Relaxed structures: Ti4AlGeC2

In Ti4AlGeC2, one Ge atom in 4 was replaced by Si or In. All runs used one cell of 32 atoms, in which the atoms and the lattice relaxed.

Ti4AlGeC2 (P-6m2), relaxed in LDA (VASP):
{"group": "P-6m2", "cell": {"a": 3.026, "c": 13.138}, "sites": [["Al", "1c", "1/3", "2/3", 0], ["C", "2i", "2/3", "1/3", 0.2559], ["Ge", "1b", 0, 0, 0.5], ["Ti", "2g", 0, 0, 0.17], ["Ti", "2h", "1/3", "2/3", 0.3427]]}

Si substituting for Ge in Ti4AlGeC2 (P-6m2), 1 in 4, relaxed in LDA (VASP):
{"group": "P-6m2", "cell": {"a": 6.045, "c": 13.127}, "sites": [["Al", "1e", "2/3", "1/3", 0], ["Al", "3j", 0.1668, 0.3336, 0], ["C", "2h", "1/3", "2/3", 0.2568], ["C", "6n", 0.3332, 0.1666, 0.2562], ["Ge", "3k", 0.5009, 0.0018, 0.5], ["Si", "1b", 0, 0, 0.5], ["Ti", "2g", 0, 0, 0.1702], ["Ti", "2i", "2/3", "1/3", 0.3429], ["Ti", "6n", 0.0004, 0.5002, 0.1704], ["Ti", "6n", 0.1661, 0.3322, 0.3439]]}

In substituting for Ge in Ti4AlGeC2 (P-6m2), 1 in 4, relaxed in LDA (VASP):
{"group": "P-6m2", "cell": {"a": 6.07, "c": 13.275}, "sites": [["Al", "1e", "2/3", "1/3", 0], ["Al", "3j", 0.1662, 0.3324, 0], ["C", "2h", "1/3", "2/3", 0.2517], ["C", "6n", 0.3346, 0.1673, 0.2537], ["Ge", "3k", 0.0073, 0.5037, 0.5], ["In", "1b", 0, 0, 0.5], ["Ti", "2g", 0, 0, 0.169], ["Ti", "2i", "2/3", "1/3", 0.3411], ["Ti", "6n", 0.1683, 0.3366, 0.3372], ["Ti", "6n", 0.5009, 0.0018, 0.1681]]}
